Crystal record: Cr5Fe6AlO16 (Cm)

The starting structure is that of Cr3Mn3O8 (Cm), with Mn replaced by Fe, and the Cr on one of its sites replaced by Al.

Method
VASP relaxed the atoms and the lattice in PBE+U, with PBE PAW potentials (O, Al, Cr_pv, Fe_pv), a 520 eV cutoff, Gaussian smearing of 0.05 eV, U = 3.7 eV on Cr d, U = 5.3 eV on Fe d and 5×5×2 k-points along the computed cell's own vectors. r2SCAN was run once at that geometry, with no U, from the same starting spins. Its potential for Cr has the 3p shell in the core. The spins are collinear and spin–orbit coupling is left out, so no moment has an orbital part. An atom's moment is the part within a sphere round it, so the atoms' moments needn't add up to the cell's. In a test, such moments on V to Ni lay typically 0.2 to 0.4 μB from measured ordered moments. In a test, a search of spin orders like the one below ended with antiparallel spins for three in four known antiferromagnets, and with parallel ones for seven in eight ferromagnets.

Computing times, on virtual CPUs of a shared server
Method | k-points | Work | Runs | Total CPU time
PBE+U (VASP) | 5×5×2 | 1 cell of 28 atoms, relaxed | 12 | 21 h
r2SCAN (VASP) | 5×5×2 | 1 cell of 28 atoms, fixed geometry | 1 | 11 h
A total includes any relaxation, mostly from another method's geometry, and further runs for band edges, spin states, other properties or references, whose cells and meshes can differ.

The PBE+U formation energy is against the pure elements, each relaxed by the same method but with no U on Cr or Fe. It includes the fitted corrections of Wang et al. (2021) that the Materials Project uses: −0.687 eV for each O, −1.999 eV for each Cr and −2.256 eV for each Fe. In a test on known compounds, such values lay typically 0.05 eV per atom from measured enthalpies, and over 0.18 in one case of ten. It doesn't show whether the crystal is stable against other compounds.

Structure
The crystal is monoclinic (Cm). Its 28-atom cell in JSON:
{"lattice_angstrom": [[5.1815, -3.0256, 0.0758], [5.1815, 3.0256, 0.0758], [-3.5994, 0.0, 9.7981]], "species": ["O", "O", "O", "O", "O", "O", "O", "O", "O", "O", "O", "O", "O", "O", "O", "O", "Al", "Cr", "Cr", "Cr", "Cr", "Cr", "Fe", "Fe", "Fe", "Fe", "Fe", "Fe"], "fractional": [[0.632, 0.632, 0.8968], [0.1275, 0.1275, 0.3926], [0.3781, 0.3781, 0.1032], [0.8645, 0.8645, 0.6076], [0.8588, 0.8588, 0.1183], [0.3536, 0.3536, 0.6139], [0.8466, 0.4068, 0.1114], [0.3535, 0.9037, 0.6202], [0.4068, 0.8466, 0.1114], [0.9037, 0.3535, 0.6202], [0.1468, 0.1468, 0.8847], [0.6402, 0.6402, 0.3809], [0.1623, 0.597, 0.8853], [0.6396, 0.0924, 0.3809], [0.597, 0.1623, 0.8853], [0.0924, 0.6396, 0.3809], [0.5039, 0.5039, 0.9989], [0.9968, 0.9968, 0.5016], [0.5048, 0.0041, 0.0008], [0.9954, 0.496, 0.4995], [0.0041, 0.5048, 0.0008], [0.496, 0.9954, 0.4995], [0.2515, 0.2515, 0.7517], [0.748, 0.748, 0.2493], [0.5593, 0.5593, 0.6912], [0.9372, 0.9372, 0.8165], [0.4332, 0.4332, 0.3101], [0.0666, 0.0666, 0.1867]]}

Spin moments in μB, in the same order of atoms:
PBE+U: 0.04 0.03 0.01 0.00 0.12 0.12 0.11 0.10 0.11 0.10 0.10 0.09 0.08 0.07 0.08 0.07 −0.01 2.94 −2.96 −2.94 −2.96 −2.94 4.28 4.28 3.73 −3.71 −3.70 3.73
r2SCAN: 0.06 0.05 −0.03 −0.04 0.14 0.15 0.15 0.15 0.15 0.15 0.06 0.05 0.03 0.04 0.03 0.04 −0.01 2.87 −2.89 −2.87 −2.89 −2.87 4.01 4.02 3.69 −3.62 −3.59 3.68

Results
Net spin moment of the 28-atom cell: PBE+U gives 1.00 μB, r2SCAN gives 0.71 μB
Formation energy: PBE+U gives −2.137 eV/atom
Volume: PBE+U gives 11.03 Å³ per atom

In PBE+U the state given has antiparallel spins that don't cancel, and a gap at the computed k-points. Its spins started with sizes of 4 μB on Cr and 5 μB on Fe. The crystal was first relaxed from a start with parallel spins, and two other patterns of signs were then tried at that geometry. The lower lay 28 meV per atom of Cr or Fe below the first state, so it was relaxed in its turn and is the one given. The first had parallel spins, with a net moment of 41.00 μB for this cell. An order that wasn't tried may lie lower. The relaxation kept the symmetry of the atoms and their starting spins. Any distortions of under 0.02 Å were then averaged out. The crystal started in the space group C2/m and ended in Cm. That change may belong to this one state at 0 K, and need not be seen in a sample.